Relaxed structures: PdSn4

In PdSn4, every Pd atom was replaced by Ni or Au. Each began in the structure of PdSn4, and the atoms and the lattice relaxed within its symmetry.

PdSn4 (Ccce), relaxed in r2SCAN (VASP):
{"group": "Ccce", "origin": 2, "cell": {"a": 6.458, "b": 11.568, "c": 6.44}, "sites": [["Pd", "4b", 0, 0.25, 0.75], ["Sn", "16i", 0.171, 0.124, 0.08]]}

NiSn4 (Ccce), relaxed in PBEsol (VASP):
{"group": "Ccce", "origin": 2, "cell": {"a": 6.248, "b": 11.391, "c": 6.239}, "sites": [["Ni", "4b", 0, 0.25, 0.75], ["Sn", "16i", 0.1751, 0.1263, 0.0728]]}

NiSn4 (Ccce), relaxed in PBE (SIESTA):
{"group": "Ccce", "origin": 2, "cell": {"a": 6.371, "b": 11.744, "c": 6.334}, "sites": [["Ni", "4b", 0, 0.25, 0.75], ["Sn", "16i", 0.1781, 0.1258, 0.0707]]}

AuSn4 (Ccce), relaxed in PBE (SIESTA):
{"group": "Ccce", "origin": 2, "cell": {"a": 6.687, "b": 11.903, "c": 6.727}, "sites": [["Au", "4b", 0, 0.25, 0.75], ["Sn", "16i", 0.1615, 0.1204, 0.0839]]}

AuSn4 (Ccce), held on the lattice of PdSn4, relaxed in PBEsol (VASP):
{"group": "Ccce", "origin": 2, "cell": {"a": 6.429, "b": 11.436, "c": 6.409}, "sites": [["Au", "4b", 0, 0.25, 0.75], ["Sn", "16i", 0.1602, 0.1184, 0.084]]}

AuSn4 (Ccce), held on the lattice of PdSn4, relaxed in r2SCAN (VASP):
{"group": "Ccce", "origin": 2, "cell": {"a": 6.455, "b": 11.574, "c": 6.44}, "sites": [["Au", "4b", 0, 0.25, 0.75], ["Sn", "16i", 0.1622, 0.1182, 0.0848]]}

AuSn4 (Ccce), held on the lattice of PdSn4, relaxed in PBE (SIESTA):
{"group": "Ccce", "origin": 2, "cell": {"a": 6.587, "b": 11.777, "c": 6.55}, "sites": [["Au", "4b", 0, 0.25, 0.75], ["Sn", "16i", 0.1616, 0.1185, 0.0843]]}
